Lu4SeS3 (Pm-3m)

This crystal was built from LuS (Fm-3m) by replacing 25% of the S by Se in an ordered pattern.

We optimised the atoms and lattice with plane-wave PBE, keeping the symmetry. For comparison we relaxed it with the machine-learned potential PET-OMAD-S and r2SCAN.

Computing times, on virtual CPUs of a shared Intel Xeon (Granite Rapids) server
Method | k-points | One run
PBE | 7×7×7 | 44 s on 1 CPU
r2SCAN | 7×7×7 | 33 s on 1 CPU
PET-OMAD-S | n/a | under 1 s on 1 CPU
One run is the wall time to compute the 8-atom cell from scratch, at fixed geometry with those k-points, plus any analysis of its bands, orbitals and charges, which differs between methods.

The density of states is a broadened average over interpolated bands, and can be 20% or more from the value at the Fermi level itself. The formation energy's elemental references include the S8 molecule.

The crystal is cubic (Pm-3m). Its primitive cell in extended XYZ format, in Å:
8
Lattice="0 0 5.4517 0 -5.4517 0 5.4517 0 0" pbc="T T T"
Se 2.726 -2.726 2.726
S 0 0 2.726
S 0 -2.726 0
S 2.726 0 0
Lu 0 0 0
Lu 2.726 -2.726 0
Lu 2.726 0 2.726
Lu 0 -2.726 2.726

At 0 K, PBE finds no imaginary vibration at the zone centre, though PET-OMAD-S finds it unstable, with imaginary vibration at the zone centre (down to 85i cm⁻¹). Its PBE energy of mixing from LuS and LuSe in the Fm-3m structure is +22 meV/atom.

Property | PBE | PET-OMAD-S | r2SCAN
Formation energy (eV/atom) | −1.724 | −1.698 | −1.998
Volume per atom (Å³) | 20.25 | 19.72 | 19.97
Bulk modulus (GPa) | 97 | 57 | 106
Density of states within 0.4 eV of E_F (states/eV per atom) | 0.41 | n/a | 0.39
Shear modulus (GPa) | 36 | 17 | 43

It has no band gap in PBE, and the states at the Fermi level are mainly Lu d.